Computed properties of MnSb4 (C2/m)

MnSb4 was modelled from MnP4 (Immm; itself made from MnB4 by substitution) by relaxing it anew from a structure of space group P-1, then replacing P by Sb.

Structure relaxed by PBEsol in the program VASP. Relaxed separately: the machine-learned potential PET-OMat-S.

Computing times, on virtual CPUs of a shared server
Method | k-points | One run
PBEsol (VASP) | 6×5×6 | 3.2 min on 12 CPUs
PET-OMat-S | n/a | under 1 s on 1 CPU
One run is the wall time to compute the 10-atom cell from scratch, at fixed geometry with those k-points, plus any analysis of its bands, orbitals and charges, which differs between methods.

The density of states is a broadened average over interpolated bands, and can be 20% or more from the value at the Fermi level itself. The formation energy's elemental references include antiferromagnetic fcc Mn. Bulk MnSb4 was computed with parallel spins. At its relaxed geometry under PBEsol, one antiparallel start ends about 70 meV per magnetic atom higher, and no other order was tried.

data_MnSb4
_symmetry_space_group_name_H-M 'C2/m'
_symmetry_Int_Tables_number 12
_cell_length_a 11.855
_cell_length_b 4.059
_cell_length_c 5.709
_cell_angle_alpha 90
_cell_angle_beta 109.89
_cell_angle_gamma 90
loop_
_atom_site_label
_atom_site_fract_x
_atom_site_fract_y
_atom_site_fract_z
Sb1 0.787 0 0.1933
Sb2 0.5572 0 0.2712
Mn1 0 0 0.5

Property | PBEsol | PET-OMat-S
Formation energy (eV/atom) | 0.064 | 0.059
Spin moment per atom (μB) | 0.42 | n/a
Volume per atom (Å³) | 25.83 | 26.86
Bulk modulus (GPa) | n/a | 37
Density of states within 0.4 eV of E_F (states/eV per atom) | 0.62 | n/a

It has no band gap in PBEsol, and the states at the Fermi level are mainly Mn d and Sb p.

At 0 K, PET-OMat-S finds no imaginary vibration in a supercell of 80 atoms. In PBEsol it is unstable against its elements.